Relaxed structures: CdSe

Films of CdSe with (110) faces were cut to different thicknesses. Each has the bulk's composition, and bare surfaces. The in-plane lattice was held at the bulk's, and all atoms relaxed.

The (110) surface of CdSe (Fm-3m), 8.0 Å film, relaxed in PBEsol (VASP):
8
Lattice="3.985 0 0 0 5.6356 0 0 0 18.9817" pbc="T T F"
Se 1.992 0 6.374
Cd 1.992 2.818 6.833
Cd 0 0 8.147
Se 0 2.818 8.585
Se 1.992 0 10.397
Cd 1.992 2.818 10.835
Cd 0 0 12.148
Se 0 2.818 12.607

The (110) surface of CdSe (Fm-3m), 12.0 Å film, relaxed in PBEsol (VASP):
12
Lattice="3.985 0 0 0 5.6356 0 0 0 22.9695" pbc="T T F"
Se 1.992 0 6.418
Cd 1.992 2.818 6.767
Cd 0 0 8.232
Se 0 2.818 8.548
Se 1.992 0 10.417
Cd 1.992 2.818 10.665
Cd 0 0 12.304
Se 0 2.818 12.552
Se 1.992 0 14.422
Cd 1.992 2.818 14.738
Cd 0 0 16.202
Se 0 2.818 16.552

The (110) surface of CdSe (Fm-3m), 16.0 Å film, relaxed in PBEsol (VASP):
16
Lattice="3.985 0 0 0 5.6356 0 0 0 26.9573" pbc="T T F"
Se 1.992 0 6.431
Cd 1.992 2.818 6.746
Cd 0 0 8.261
Se 0 2.818 8.532
Se 1.992 0 10.428
Cd 1.992 2.818 10.619
Cd 0 0 12.365
Se 0 2.818 12.529
Se 1.992 0 14.428
Cd 1.992 2.818 14.592
Cd 0 0 16.339
Se 0 2.818 16.529
Se 1.992 0 18.425
Cd 1.992 2.818 18.697
Cd 0 0 20.211
Se 0 2.818 20.527
